Relaxed structures: Na2Au

In Na2Au, every Au atom was replaced by Zn or Hg. Each began in the structure of Na2Au, and the atoms and the lattice relaxed within its symmetry.

Na2Au (I4/mcm), relaxed in revPBE (SIESTA):
{"group": "I4/mcm", "cell": {"a": 7.471, "c": 5.791}, "sites": [["Au", "4a", 0, 0, 0.25], ["Na", "8h", 0.1721, 0.3279, 0]]}

Na2Zn (I4/mcm), relaxed in PBE (VASP):
{"group": "I4/mcm", "cell": {"a": 7.67, "c": 5.564}, "sites": [["Na", "8h", 0.1647, 0.3353, 0], ["Zn", "4a", 0, 0, 0.25]]}

Na2Zn (I4/mcm), relaxed in revPBE (SIESTA):
{"group": "I4/mcm", "cell": {"a": 7.692, "c": 5.649}, "sites": [["Na", "8h", 0.166, 0.334, 0], ["Zn", "4a", 0, 0, 0.25]]}

Na2Hg (I4/mcm), relaxed in PBE (VASP):
{"group": "I4/mcm", "cell": {"a": 7.605, "c": 6.297}, "sites": [["Hg", "4a", 0, 0, 0.25], ["Na", "8h", 0.1675, 0.3325, 0.5]]}

Na2Hg (I4/mcm), relaxed in revPBE (SIESTA):
{"group": "I4/mcm", "cell": {"a": 7.589, "c": 6.046}, "sites": [["Hg", "4a", 0, 0, 0.25], ["Na", "8h", 0.1663, 0.3337, 0]]}

Na2Zn (I4/mcm), held on the lattice of Na2Au, relaxed in PBE (VASP):
{"group": "I4/mcm", "cell": {"a": 7.374, "c": 5.67}, "sites": [["Na", "8h", 0.1636, 0.3364, 0], ["Zn", "4a", 0, 0, 0.25]]}

Na2Zn (I4/mcm), held on the lattice of Na2Au, relaxed in revPBE (SIESTA):
{"group": "I4/mcm", "cell": {"a": 7.472, "c": 5.789}, "sites": [["Na", "8h", 0.1651, 0.3349, 0], ["Zn", "4a", 0, 0, 0.25]]}
